Computed properties of TaSe5 (Cmcm)

The starting structure is a calculated one from the Alexandria database (agm002239916).

Method
Structure relaxed by r2SCAN+D3(BJ) in our DFT code. Also run on that structure: the hybrid HSEsol (our DFT code). Relaxed separately: the hybrid HSE06+D3(BJ) (our DFT code) and rVV10 (our DFT code).

Computing times, on virtual CPUs of a shared AMD EPYC server
Method | k-points | One run
r2SCAN+D3(BJ) (our DFT code) | 10×10×3 | 82 s on 2 CPUs
r2SCAN+D3(BJ) (GPAW) | 10×10×3 | not given
rVV10 (our DFT code) | 10×10×3 | 56 s on 2 CPUs
r2SCAN (our DFT code) | 10×10×3 | 61 s on 2 CPUs
mBEEF (VASP) | 10×10×3 | not given
HSEsol (our DFT code) | 10×10×3 | 73 s on 16 CPUs
HSE06+D3(BJ) (our DFT code) | 10×10×3 | 63 s on 16 CPUs
One run is the wall time to compute the 12-atom cell from scratch, at fixed geometry with those k-points, plus any analysis of its bands, orbitals and charges, which differs between methods.

HSE06+D3(BJ) (our DFT code): In tests on layered crystals, this functional made a layer's own lattice about 1% too small, and put the layers about 3% too close. HSE06+D3(BJ) tends to make a metal's bands too wide and its moments too large, so a GGA is often nearer to measurement. HSEsol tends to make a metal's bands too wide and its moments too large, so a GGA is often nearer to measurement. HSEsol is HSE06's screened hybrid on PBEsol in place of PBE. The density of states is a broadened average over interpolated bands, and can be 20% or more from the value at the Fermi level itself. The k-mesh alone can make changes of about 3% in the density of states, so its trend here is hardly resolved.

Properties
Property | Method and value
Formation energy (eV/atom) | r2SCAN+D3(BJ) gives −0.431, HSE06+D3(BJ) gives −0.413, rVV10 gives −0.324
Volume per atom (Å³) | r2SCAN+D3(BJ) gives 24.71, HSE06+D3(BJ) gives 23.01, rVV10 gives 25.70
Density of states within 0.4 eV of E_F (states/eV per atom) | r2SCAN+D3(BJ) gives 0.33, HSE06+D3(BJ) gives 0.25, rVV10 gives 0.40, HSEsol gives 0.27
Highest phonon at Γ (cm⁻¹) | rVV10 gives 282

It has no band gap in r2SCAN+D3(BJ), and the states at the Fermi level are mainly Se p and Ta d. It has none in HSEsol or HSE06+D3(BJ) either.

Stability
At 0 K, rVV10 finds it unstable against strain.

Structure
data_TaSe5
_symmetry_space_group_name_H-M 'Cmcm'
_symmetry_Int_Tables_number 63
_cell_length_a 3.517
_cell_length_b 13.444
_cell_length_c 12.543
_cell_angle_alpha 90
_cell_angle_beta 90
_cell_angle_gamma 90
loop_
_atom_site_label
_atom_site_fract_x
_atom_site_fract_y
_atom_site_fract_z
Se1 0 0.157 0.25
Se2 0 0.7079 0.0633
Se3 0 0.4219 0.157
Ta1 0 0.2001 0.75